Relaxed structures: Zr2WMoS8

One point defect at a time was put into Zr2WMoS8: S vacancy (site 2 of 8); S vacancy (site 6 of 8). The perfect cell has 24 atoms. Its lattice was held, and the atoms relaxed.

Zr2WMoS8 (Pm), relaxed in r2SCAN+D3(BJ):
{"group": "Pm", "cell": {"a": 5.899, "b": 3.328, "c": 12.297, "beta": 99.71}, "sites": [["Mo", "1b", 0.4968, 0.5, 0.4994], ["S", "1a", 0.1074, 0, 0.8753], ["S", "1a", 0.1941, 0, 0.1238], ["S", "1a", 0.6045, 0, 0.3741], ["S", "1a", 0.6921, 0, 0.6247], ["S", "1b", 0.1354, 0.5, 0.3688], ["S", "1b", 0.2267, 0.5, 0.6311], ["S", "1b", 0.6355, 0.5, 0.8671], ["S", "1b", 0.7286, 0.5, 0.1329], ["W", "1b", 0.9884, 0.5, 0.9996], ["Zr", "1a", 0.0073, 0, 0.4995], ["Zr", "1a", 0.5152, 0, 0.9996]]}

Zr2WMoS8 (Pm), relaxed in rVV10:
{"group": "Pm", "cell": {"a": 5.971, "b": 3.374, "c": 12.307, "beta": 99.82}, "sites": [["Mo", "1b", 0.4977, 0.5, 0.4996], ["S", "1a", 0.1055, 0, 0.8725], ["S", "1a", 0.1941, 0, 0.1262], ["S", "1a", 0.6054, 0, 0.3725], ["S", "1a", 0.6941, 0, 0.6266], ["S", "1b", 0.1347, 0.5, 0.3674], ["S", "1b", 0.227, 0.5, 0.6328], ["S", "1b", 0.6349, 0.5, 0.8666], ["S", "1b", 0.7281, 0.5, 0.1333], ["W", "1b", 0.9936, 0.5, 0.9994], ["Zr", "1a", 0.0074, 0, 0.4996], ["Zr", "1a", 0.5096, 0, 0.9995]]}

A neutral S vacancy (site 2 of 8) in Zr2WMoS8 (Pm), 24-atom cell, relaxed in r2SCAN+D3(BJ):
23
Lattice="0 6.657 0 5.8985 -3.3285 -0.0255 -3.8773 0 -12.1046" pbc="T T T"
Zr -0.845 1.793 -12.113
Zr -0.845 4.864 -12.113
S 1.21 -1.665 -10.59
S 1.21 1.665 -10.59
S -1.982 3.328 -10.501
S -0.085 0 -7.677
S -0.073 3.328 -7.671
S 3.062 -1.67 -7.597
S 3.062 1.67 -7.597
Zr 0.941 1.662 -6.084
Mo -1.928 3.328 -6.065
Zr 0.941 4.995 -6.084
Mo -1.931 0 -6.049
S 3.064 -1.657 -4.567
S 3.064 1.657 -4.567
S -0.054 0 -4.481
S -0.063 3.328 -4.49
S 4.977 -1.623 -1.606
S 4.977 1.623 -1.606
S 1.903 3.328 -1.631
S 1.857 0 -1.194
W 5.713 3.328 -0.084
W 0.035 3.328 -0.023

A neutral S vacancy (site 2 of 8) in Zr2WMoS8 (Pm), 24-atom cell, relaxed in rVV10:
23
Lattice="0 6.7477 0 5.9707 -3.3738 -0.0257 -3.9244 0 -12.1102" pbc="T T T"
Zr -0.856 1.819 -12.113
Zr -0.856 4.929 -12.113
S 1.22 -1.687 -10.563
S 1.22 1.687 -10.563
S -2.006 3.374 -10.483
S -0.081 0 -7.705
S -0.068 3.374 -7.696
S 3.098 -1.693 -7.629
S 3.098 1.693 -7.629
Mo -1.959 0 -6.057
Zr 0.962 1.684 -6.095
Mo -1.957 3.374 -6.074
Zr 0.962 5.063 -6.095
S 3.099 -1.679 -4.552
S 3.099 1.679 -4.552
S -0.048 0 -4.474
S -0.059 3.374 -4.484
S 5.036 -1.646 -1.622
S 5.036 1.646 -1.622
S 1.927 3.374 -1.649
S 1.879 0 -1.192
W 5.78 3.374 -0.07
W 0.032 3.374 -0.016

A neutral S vacancy (site 6 of 8) in Zr2WMoS8 (Pm), 24-atom cell, relaxed in r2SCAN+D3(BJ):
23
Lattice="0 6.657 0 5.8985 -3.3285 -0.0255 -3.8773 0 -12.1046" pbc="T T T"
W -3.818 0 -12.099
S 1.128 -1.658 -10.627
S 1.128 1.658 -10.627
S -1.986 0 -10.515
S -1.996 3.328 -10.524
S -0.025 3.328 -7.701
S 3.048 -1.635 -7.646
S 3.048 1.635 -7.646
S -0.085 0 -7.266
Zr 1.083 1.789 -6.088
Mo -1.915 3.328 -6.074
Mo 3.787 3.328 -6.085
Zr 1.083 4.868 -6.088
S 3.102 -1.653 -4.533
S 3.102 1.653 -4.533
S -0.04 3.328 -4.464
S 1.859 0 -1.635
S 1.87 3.328 -1.632
S 5.001 -1.669 -1.534
S 5.001 1.669 -1.534
Zr 2.857 1.663 -0.028
W 0.061 3.328 -0.011
Zr 2.857 4.994 -0.028

A neutral S vacancy (site 6 of 8) in Zr2WMoS8 (Pm), 24-atom cell, relaxed in rVV10:
23
Lattice="0 6.7477 0 5.9707 -3.3738 -0.0257 -3.9244 0 -12.1102" pbc="T T T"
W -3.895 0 -12.106
S 1.145 -1.68 -10.603
S 1.145 1.68 -10.603
S -2.009 0 -10.516
S -2.019 3.374 -10.527
S 3.082 -1.658 -7.67
S 3.082 1.658 -7.67
S -0.024 3.374 -7.724
S -0.085 0 -7.267
Zr 1.097 1.814 -6.088
Mo -1.943 3.374 -6.074
Mo 3.83 3.374 -6.083
Zr 1.097 4.933 -6.088
S 3.137 -1.677 -4.508
S 3.137 1.677 -4.508
S -0.042 3.374 -4.446
S 5.067 -1.693 -1.567
S 1.883 0 -1.646
S 5.067 1.693 -1.567
S 1.894 3.374 -1.64
Zr 2.923 1.684 -0.032
W 0.03 3.374 -0.014
Zr 2.923 5.063 -0.032
